Relaxed structures: PbSnS2

In PbSnS2, a fraction x of the S atoms was replaced by Te. Every composition used one cell of 8 atoms with 4 of these sites, and the atoms and the lattice relaxed.

PbSnS2 (P4/mmm), relaxed in MS1 (VASP):
{"group": "P4/mmm", "cell": {"a": 4.177, "c": 5.905}, "sites": [["Pb", "1c", 0.5, 0.5, 0], ["S", "1a", 0, 0, 0], ["S", "1d", 0.5, 0.5, 0.5], ["Sn", "1b", 0, 0, 0.5]]}

Pb2Sn2TeS3 (P4/mmm), unstable to distortion according to a learned potential, relaxed in PBEsol (our DFT code):
{"group": "P4/mmm", "cell": {"a": 5.997, "c": 5.97}, "sites": [["Pb", "2f", 0, 0.5, 0], ["S", "1a", 0, 0, 0], ["S", "2e", 0, 0.5, 0.5], ["Sn", "1b", 0, 0, 0.5], ["Sn", "1d", 0.5, 0.5, 0.5], ["Te", "1c", 0.5, 0.5, 0]]}

Pb2Sn2TeS3 (P4/mmm), unstable to distortion according to a learned potential, relaxed in MS1 (VASP):
{"group": "P4/mmm", "cell": {"a": 6.062, "c": 6.037}, "sites": [["Pb", "2f", 0, 0.5, 0], ["S", "1a", 0, 0, 0], ["S", "2e", 0, 0.5, 0.5], ["Sn", "1b", 0, 0, 0.5], ["Sn", "1d", 0.5, 0.5, 0.5], ["Te", "1c", 0.5, 0.5, 0]]}

PbSnTeS (Pmmm), unstable to distortion according to a learned potential, relaxed in PBEsol (our DFT code):
{"group": "Pmmm", "cell": {"a": 6.122, "b": 6.124, "c": 6.134}, "sites": [["Pb", "1a", 0, 0, 0], ["Pb", "1g", 0, 0.5, 0.5], ["S", "1b", 0.5, 0, 0], ["S", "1e", 0, 0.5, 0], ["Sn", "1d", 0.5, 0, 0.5], ["Sn", "1f", 0.5, 0.5, 0], ["Te", "1c", 0, 0, 0.5], ["Te", "1h", 0.5, 0.5, 0.5]]}

PbSnTeS (Pmmm), unstable to distortion according to a learned potential, relaxed in MS1 (VASP):
{"group": "Pmmm", "cell": {"a": 6.17, "b": 6.172, "c": 6.19}, "sites": [["Pb", "1a", 0, 0, 0], ["Pb", "1g", 0, 0.5, 0.5], ["S", "1b", 0.5, 0, 0], ["S", "1e", 0, 0.5, 0], ["Sn", "1d", 0.5, 0, 0.5], ["Sn", "1f", 0.5, 0.5, 0], ["Te", "1c", 0, 0, 0.5], ["Te", "1h", 0.5, 0.5, 0.5]]}

Pb2Sn2Te3S (P4/mmm), unstable to distortion according to a learned potential, relaxed in r2SCAN (our DFT code):
{"group": "P4/mmm", "cell": {"a": 6.351, "c": 6.324}, "sites": [["Pb", "1a", 0, 0, 0], ["Pb", "1c", 0.5, 0.5, 0], ["S", "1b", 0, 0, 0.5], ["Sn", "2e", 0, 0.5, 0.5], ["Te", "1d", 0.5, 0.5, 0.5], ["Te", "2f", 0, 0.5, 0]]}

Pb2Sn2Te3S (P4/mmm), unstable to distortion according to a learned potential, relaxed in PBEsol (our DFT code):
{"group": "P4/mmm", "cell": {"a": 6.265, "c": 6.241}, "sites": [["Pb", "1a", 0, 0, 0], ["Pb", "1c", 0.5, 0.5, 0], ["S", "1b", 0, 0, 0.5], ["Sn", "2e", 0, 0.5, 0.5], ["Te", "1d", 0.5, 0.5, 0.5], ["Te", "2f", 0, 0.5, 0]]}

Pb2Sn2Te3S (P4/mmm), unstable to distortion according to a learned potential, relaxed in MS1 (VASP):
{"group": "P4/mmm", "cell": {"a": 6.31, "c": 6.289}, "sites": [["Pb", "1a", 0, 0, 0], ["Pb", "1c", 0.5, 0.5, 0], ["S", "1b", 0, 0, 0.5], ["Sn", "2e", 0, 0.5, 0.5], ["Te", "1d", 0.5, 0.5, 0.5], ["Te", "2f", 0, 0.5, 0]]}

PbSnTe2 (P4/mmm), relaxed in r2SCAN (our DFT code):
{"group": "P4/mmm", "cell": {"a": 4.565, "c": 6.456}, "sites": [["Pb", "1c", 0.5, 0.5, 0], ["Sn", "1b", 0, 0, 0.5], ["Te", "1a", 0, 0, 0], ["Te", "1d", 0.5, 0.5, 0.5]]}

PbSnTe2 (P4/mmm), relaxed in MS1 (VASP):
{"group": "P4/mmm", "cell": {"a": 4.529, "c": 6.4}, "sites": [["Pb", "1c", 0.5, 0.5, 0], ["Sn", "1b", 0, 0, 0.5], ["Te", "1a", 0, 0, 0], ["Te", "1d", 0.5, 0.5, 0.5]]}
